PbSe3 (P21/m)

The starting structure is a calculated one from the Alexandria database (agm002381699).

Method
VASP relaxed the cell in r2SCAN+rVV10, with PBE PAW potentials (Se, Pb_d), a 500 eV cutoff, Gaussian smearing of 0.1 eV. That geometry also served for the hybrid HSE06 (VASP). A copy was also relaxed with rev-vdW-DF2 (VASP).

Computing times, on virtual CPUs of a shared Intel Xeon server
Method | k-points | One run
r2SCAN+rVV10 (VASP) | 6×8×4 | 3.5 min on 8 CPUs
rev-vdW-DF2 (VASP) | 6×8×4 | 3.1 min on 2 CPUs
MS2 (VASP) | 6×8×4 | 6.7 min on 4 CPUs
HSE06 (VASP) | 6×8×4 | 37 min on 16 CPUs
HSEsol (VASP) | 3×5×2 | 5.6 min on 16 CPUs
One run is the wall time to compute the 8-atom cell from scratch, at fixed geometry with those k-points, plus any analysis of its bands, orbitals and charges, which differs between methods. HSE06 (VASP) takes its exact exchange from every second k-point along each axis.

A machine-learned potential finds that this structure, once disturbed, distorts and gains at least 10 meV per atom. The HSE06 k-mesh misses a band edge, which was reached by a step of 0.33 eV along the r2SCAN+rVV10 bands. Spin-orbit coupling is left out of the properties listed below, though the crystal holds Pb.

Properties
Band gap (eV): r2SCAN+rVV10 gives 0.30, HSE06 gives 0.49
Formation energy (eV/atom): r2SCAN+rVV10 gives −0.247, rev-vdW-DF2 gives −0.190
Volume per atom (Å³): r2SCAN+rVV10 gives 29.62, rev-vdW-DF2 gives 29.29
Harmonic-mean electron mass (m_e): r2SCAN+rVV10 gives 0.227

In r2SCAN+rVV10 the gap is indirect; the valence edge is mainly Se p and Pb s; the conduction edge is mainly Se p. VdW-DF2 in the program VASP disagrees on the volume per atom, giving 34.46 Å³.

Stability
At 0 K, local-orbital LDA in the program SIESTA finds no imaginary vibration at the zone centre.

Structure
data_PbSe3
_symmetry_space_group_name_H-M 'P21/m'
_symmetry_Int_Tables_number 11
_cell_length_a 6.073
_cell_length_b 4.2
_cell_length_c 9.643
_cell_angle_alpha 90
_cell_angle_beta 105.56
_cell_angle_gamma 90
loop_
_atom_site_label
_atom_site_fract_x
_atom_site_fract_y
_atom_site_fract_z
Se1 0.3072 0.25 0.623
Se2 0.2626 0.25 0.0552
Se3 0.9717 0.25 0.1492
Pb1 0.219 0.75 0.4126

Pb has 6 Se at 2.87 to 3.33 Å.